Relaxed structures: Mo4S5Se2Te

In Mo4S5Se2Te, one S atom in 15 (site 3 of 5) was replaced by P, Cl or As. All runs used one cell of 36 atoms, in which the atoms and the lattice relaxed.

Mo4S5Se2Te (P3m1), relaxed in rVV10 (our DFT code):
{"group": "P3m1", "cell": {"a": 3.296, "c": 25.621}, "sites": [["Mo", "1a", 0, 0, 0.1258], ["Mo", "1a", 0, 0, 0.6283], ["Mo", "1b", "1/3", "2/3", 0.363], ["Mo", "1b", "1/3", "2/3", 0.877], ["S", "1a", 0, 0, 0.3038], ["S", "1b", "1/3", "2/3", 0.0652], ["S", "1b", "1/3", "2/3", 0.1863], ["S", "1b", "1/3", "2/3", 0.5678], ["S", "1b", "1/3", "2/3", 0.6888], ["Se", "1a", 0, 0, 0.8103], ["Se", "1a", 0, 0, 0.9436], ["Te", "1a", 0, 0, 0.44]]}

Mo4S5Se2Te (P3m1), relaxed in vdW-DF3-opt1 (Quantum ESPRESSO):
{"group": "P3m1", "cell": {"a": 3.235, "c": 25.316}, "sites": [["Mo", "1a", 0, 0, 0.1255], ["Mo", "1a", 0, 0, 0.6282], ["Mo", "1b", "1/3", "2/3", 0.3634], ["Mo", "1b", "1/3", "2/3", 0.8767], ["S", "1a", 0, 0, 0.3039], ["S", "1b", "1/3", "2/3", 0.0647], ["S", "1b", "1/3", "2/3", 0.1864], ["S", "1b", "1/3", "2/3", 0.5674], ["S", "1b", "1/3", "2/3", 0.6891], ["Se", "1a", 0, 0, 0.8101], ["Se", "1a", 0, 0, 0.9435], ["Te", "1a", 0, 0, 0.4411]]}

Mo4S5Se2Te (P3m1), relaxed in HSE06+D3(BJ) (our DFT code):
{"group": "P3m1", "cell": {"a": 3.18, "c": 24.489}, "sites": [["Mo", "1a", 0, 0, 0.3724], ["Mo", "1a", 0, 0, 0.8749], ["Mo", "1b", "1/3", "2/3", 0.1233], ["Mo", "1b", "1/3", "2/3", 0.6353], ["S", "1a", 0, 0, 0.6965], ["S", "1b", "1/3", "2/3", 0.31], ["S", "1b", "1/3", "2/3", 0.4348], ["S", "1b", "1/3", "2/3", 0.8124], ["S", "1b", "1/3", "2/3", 0.9372], ["Se", "1a", 0, 0, 0.0549], ["Se", "1a", 0, 0, 0.1917], ["Te", "1a", 0, 0, 0.5566]]}

P substituting for S (site 3 of 5) in Mo4S5Se2Te (P3m1), 1 in 15, relaxed in r2SCAN+D3(BJ) (our DFT code) (doubtful: the k-mesh, or the interpolation on it, may be too coarse):
{"group": "P31m", "cell": {"a": 5.635, "c": 25.078}, "sites": [["Mo", "1a", 0, 0, 0.3607], ["Mo", "1a", 0, 0, 0.8802], ["Mo", "2b", "1/3", "2/3", 0.3606], ["Mo", "2b", "1/3", "2/3", 0.8805], ["Mo", "3c", 0, 0.3333, 0.1241], ["Mo", "3c", 0, 0.3333, 0.6291], ["P", "1a", 0, 0, 0.0625], ["S", "1a", 0, 0, 0.184], ["S", "1a", 0, 0, 0.5682], ["S", "1a", 0, 0, 0.6901], ["S", "2b", "1/3", "2/3", 0.0636], ["S", "2b", "1/3", "2/3", 0.1845], ["S", "2b", "1/3", "2/3", 0.5682], ["S", "2b", "1/3", "2/3", 0.6901], ["S", "3c", 0, 0.3332, 0.3014], ["Se", "3c", 0, 0.3318, 0.947], ["Se", "3c", 0, 0.3338, 0.8138], ["Te", "3c", 0, 0.3334, 0.4378]]}

P substituting for S (site 3 of 5) in Mo4S5Se2Te (P3m1), 1 in 15, relaxed in rVV10 (our DFT code) (doubtful: the k-mesh, or the interpolation on it, may be too coarse):
{"group": "P31m", "cell": {"a": 5.724, "c": 25.344}, "sites": [["Mo", "1a", 0, 0, 0.1205], ["Mo", "1a", 0, 0, 0.6391], ["Mo", "2b", "1/3", "2/3", 0.1202], ["Mo", "2b", "1/3", "2/3", 0.6391], ["Mo", "3c", 0, 0.6667, 0.3711], ["Mo", "3c", 0, 0.667, 0.8754], ["P", "1a", 0, 0, 0.9372], ["S", "1a", 0, 0, 0.3099], ["S", "1a", 0, 0, 0.4322], ["S", "1a", 0, 0, 0.8152], ["S", "2b", "1/3", "2/3", 0.3099], ["S", "2b", "1/3", "2/3", 0.4322], ["S", "2b", "1/3", "2/3", 0.8148], ["S", "2b", "1/3", "2/3", 0.9361], ["S", "3c", 0, 0.6668, 0.6985], ["Se", "3c", 0, 0.6663, 0.1876], ["Se", "3c", 0, 0.6682, 0.0531], ["Te", "3c", 0, 0.6666, 0.5613]]}

P substituting for S (site 3 of 5) in Mo4S5Se2Te (P3m1), 1 in 15, relaxed in HSE06+D3(BJ) (our DFT code):
{"group": "P31m", "cell": {"a": 5.519, "c": 24.207}, "sites": [["Mo", "1a", 0, 0, 0.1206], ["Mo", "1a", 0, 0, 0.6377], ["Mo", "2b", "1/3", "2/3", 0.1201], ["Mo", "2b", "1/3", "2/3", 0.6377], ["Mo", "3c", 0, 0.6663, 0.8767], ["Mo", "3c", 0, 0.6667, 0.3715], ["P", "1a", 0, 0, 0.9398], ["S", "1a", 0, 0, 0.3084], ["S", "1a", 0, 0, 0.4346], ["S", "1a", 0, 0, 0.8141], ["S", "2b", "1/3", "2/3", 0.3085], ["S", "2b", "1/3", "2/3", 0.4346], ["S", "2b", "1/3", "2/3", 0.8136], ["S", "2b", "1/3", "2/3", 0.9388], ["S", "3c", 0, 0.6667, 0.6993], ["Se", "3c", 0, 0.666, 0.1893], ["Se", "3c", 0, 0.6691, 0.0513], ["Te", "3c", 0, 0.6666, 0.5581]]}

Cl substituting for S (site 3 of 5) in Mo4S5Se2Te (P3m1), 1 in 15, spin-polarized, relaxed in r2SCAN+D3(BJ) (our DFT code):
{"group": "P31m", "cell": {"a": 5.639, "c": 25.413}, "sites": [["Cl", "1a", 0, 0, 0.063], ["Mo", "1a", 0, 0, 0.3637], ["Mo", "1a", 0, 0, 0.8765], ["Mo", "2b", "1/3", "2/3", 0.3637], ["Mo", "2b", "1/3", "2/3", 0.8766], ["Mo", "3c", 0, 0.3334, 0.628], ["Mo", "3c", 0, 0.3441, 0.1266], ["S", "1a", 0, 0, 0.184], ["S", "1a", 0, 0, 0.5681], ["S", "1a", 0, 0, 0.6879], ["S", "2b", "1/3", "2/3", 0.0665], ["S", "2b", "1/3", "2/3", 0.1874], ["S", "2b", "1/3", "2/3", 0.5681], ["S", "2b", "1/3", "2/3", 0.6879], ["S", "3c", 0, 0.3332, 0.3049], ["Se", "3c", 0, 0.3334, 0.8107], ["Se", "3c", 0, 0.3335, 0.9423], ["Te", "3c", 0, 0.3334, 0.4397]]}

Cl substituting for S (site 3 of 5) in Mo4S5Se2Te (P3m1), 1 in 15, spin-polarized, relaxed in rVV10 (our DFT code):
{"group": "P31m", "cell": {"a": 5.727, "c": 25.6}, "sites": [["Cl", "1a", 0, 0, 0.9378], ["Mo", "1a", 0, 0, 0.1234], ["Mo", "1a", 0, 0, 0.6366], ["Mo", "2b", "1/3", "2/3", 0.1234], ["Mo", "2b", "1/3", "2/3", 0.6367], ["Mo", "3c", 0, 0.655, 0.8733], ["Mo", "3c", 0, 0.6666, 0.3719], ["S", "1a", 0, 0, 0.3116], ["S", "1a", 0, 0, 0.4322], ["S", "1a", 0, 0, 0.8158], ["S", "2b", "1/3", "2/3", 0.3116], ["S", "2b", "1/3", "2/3", 0.4322], ["S", "2b", "1/3", "2/3", 0.812], ["S", "2b", "1/3", "2/3", 0.9339], ["S", "3c", 0, 0.6668, 0.6958], ["Se", "3c", 0, 0.6664, 0.0569], ["Se", "3c", 0, 0.6666, 0.19], ["Te", "3c", 0, 0.6666, 0.5598]]}

As substituting for S (site 3 of 5) in Mo4S5Se2Te (P3m1), 1 in 15, relaxed in r2SCAN+D3(BJ) (our DFT code):
{"group": "P31m", "cell": {"a": 5.643, "c": 25.142}, "sites": [["As", "1a", 0, 0, 0.059], ["Mo", "1a", 0, 0, 0.3612], ["Mo", "1a", 0, 0, 0.8794], ["Mo", "2b", "1/3", "2/3", 0.3611], ["Mo", "2b", "1/3", "2/3", 0.8795], ["Mo", "3c", 0, 0.3333, 0.6287], ["Mo", "3c", 0, 0.3377, 0.1257], ["S", "1a", 0, 0, 0.1839], ["S", "1a", 0, 0, 0.568], ["S", "1a", 0, 0, 0.6895], ["S", "2b", "1/3", "2/3", 0.0651], ["S", "2b", "1/3", "2/3", 0.1861], ["S", "2b", "1/3", "2/3", 0.5681], ["S", "2b", "1/3", "2/3", 0.6895], ["S", "3c", 0, 0.3331, 0.3021], ["Se", "3c", 0, 0.3324, 0.9459], ["Se", "3c", 0, 0.3336, 0.8131], ["Te", "3c", 0, 0.3334, 0.438]]}

As substituting for S (site 3 of 5) in Mo4S5Se2Te (P3m1), 1 in 15, relaxed in rVV10 (our DFT code):
{"group": "P31m", "cell": {"a": 5.733, "c": 25.413}, "sites": [["As", "1a", 0, 0, 0.0589], ["Mo", "1a", 0, 0, 0.3615], ["Mo", "1a", 0, 0, 0.8786], ["Mo", "2b", "1/3", "2/3", 0.3615], ["Mo", "2b", "1/3", "2/3", 0.8787], ["Mo", "3c", 0, 0.3333, 0.6285], ["Mo", "3c", 0, 0.3379, 0.1263], ["S", "1a", 0, 0, 0.1845], ["S", "1a", 0, 0, 0.5677], ["S", "1a", 0, 0, 0.6894], ["S", "2b", "1/3", "2/3", 0.0655], ["S", "2b", "1/3", "2/3", 0.1869], ["S", "2b", "1/3", "2/3", 0.5677], ["S", "2b", "1/3", "2/3", 0.6894], ["S", "3c", 0, 0.3331, 0.3023], ["Se", "3c", 0, 0.3324, 0.9456], ["Se", "3c", 0, 0.3335, 0.8116], ["Te", "3c", 0, 0.3334, 0.439]]}

As substituting for S (site 3 of 5) in Mo4S5Se2Te (P3m1), 1 in 15, relaxed in vdW-DF3-opt1 (Quantum ESPRESSO):
{"group": "P31m", "cell": {"a": 5.627, "c": 25.024}, "sites": [["As", "1a", 0, 0, 0.0579], ["Mo", "1a", 0, 0, 0.3609], ["Mo", "1a", 0, 0, 0.8794], ["Mo", "2b", "1/3", "2/3", 0.3609], ["Mo", "2b", "1/3", "2/3", 0.8796], ["Mo", "3c", 0, 0.3333, 0.6285], ["Mo", "3c", 0, 0.3383, 0.1257], ["S", "1a", 0, 0, 0.1844], ["S", "1a", 0, 0, 0.5672], ["S", "1a", 0, 0, 0.69], ["S", "2b", "1/3", "2/3", 0.0645], ["S", "2b", "1/3", "2/3", 0.1868], ["S", "2b", "1/3", "2/3", 0.5672], ["S", "2b", "1/3", "2/3", 0.69], ["S", "3c", 0, 0.3331, 0.3013], ["Se", "3c", 0, 0.3321, 0.9469], ["Se", "3c", 0, 0.3336, 0.8123], ["Te", "3c", 0, 0.3334, 0.4395]]}

As substituting for S (site 3 of 5) in Mo4S5Se2Te (P3m1), 1 in 15, relaxed in HSE06+D3(BJ) (our DFT code):
{"group": "P31m", "cell": {"a": 5.525, "c": 24.272}, "sites": [["As", "1a", 0, 0, 0.9434], ["Mo", "1a", 0, 0, 0.1214], ["Mo", "1a", 0, 0, 0.6372], ["Mo", "2b", "1/3", "2/3", 0.1211], ["Mo", "2b", "1/3", "2/3", 0.6372], ["Mo", "3c", 0, 0.6623, 0.8751], ["Mo", "3c", 0, 0.6667, 0.3718], ["S", "1a", 0, 0, 0.3089], ["S", "1a", 0, 0, 0.4346], ["S", "1a", 0, 0, 0.8141], ["S", "2b", "1/3", "2/3", 0.3089], ["S", "2b", "1/3", "2/3", 0.4346], ["S", "2b", "1/3", "2/3", 0.8121], ["S", "2b", "1/3", "2/3", 0.9374], ["S", "3c", 0, 0.6668, 0.6986], ["Se", "3c", 0, 0.6662, 0.19], ["Se", "3c", 0, 0.6682, 0.0525], ["Te", "3c", 0, 0.6666, 0.5579]]}
